Relaxed structures: CoPt3Ni2

Biaxial strain was applied to CoPt3Ni2 in the (001) plane. Positive strain is tensile. Indices refer to the conventional cell of the ordered crystal (C2/m). The atoms and the rest of the lattice relaxed, so that the only stress is the imposed one.

CoPt3Ni2 (C2/m), -1.5% biaxial strain in the (001) plane, spin-polarized, relaxed in PBEsol (VASP):
{"group": "C2/m", "cell": {"a": 8.422, "b": 2.633, "c": 7.574, "beta": 113.71}, "sites": [["Co", "2b", 0, 0.5, 0], ["Ni", "4i", 0.1651, 0, 0.3305], ["Pt", "2d", 0, 0.5, 0.5], ["Pt", "4i", 0.1665, 0, 0.8334]]}

CoPt3Ni2 (C2/m), -0.75% biaxial strain in the (001) plane, spin-polarized, relaxed in PBEsol (VASP):
{"group": "C2/m", "cell": {"a": 8.487, "b": 2.654, "c": 7.526, "beta": 113.83}, "sites": [["Co", "2b", 0, 0.5, 0], ["Ni", "4i", 0.165, 0, 0.3304], ["Pt", "2d", 0, 0.5, 0.5], ["Pt", "4i", 0.1665, 0, 0.8333]]}

CoPt3Ni2 (C2/m), +0.75% biaxial strain in the (001) plane, spin-polarized, relaxed in PBEsol (VASP):
{"group": "C2/m", "cell": {"a": 8.615, "b": 2.694, "c": 7.43, "beta": 113.99}, "sites": [["Co", "2b", 0, 0.5, 0], ["Ni", "4i", 0.1648, 0, 0.3302], ["Pt", "2d", 0, 0.5, 0.5], ["Pt", "4i", 0.1664, 0, 0.8333]]}

CoPt3Ni2 (C2/m), +1.5% biaxial strain in the (001) plane, spin-polarized, relaxed in PBEsol (VASP):
{"group": "C2/m", "cell": {"a": 8.679, "b": 2.714, "c": 7.381, "beta": 114.02}, "sites": [["Co", "2b", 0, 0.5, 0], ["Ni", "4i", 0.1646, 0, 0.3302], ["Pt", "2d", 0, 0.5, 0.5], ["Pt", "4i", 0.1664, 0, 0.8333]]}

CoPt3Ni2 (C2/m), +1.5% biaxial strain in the (001) plane, other dimensions held, spin-polarized, relaxed in PBEsol (VASP):
{"group": "C2/m", "cell": {"a": 8.679, "b": 2.714, "c": 7.496, "beta": 114.24}, "sites": [["Co", "2b", 0, 0.5, 0], ["Ni", "4i", 0.1647, 0, 0.33], ["Pt", "2d", 0, 0.5, 0.5], ["Pt", "4i", 0.1663, 0, 0.8333]]}
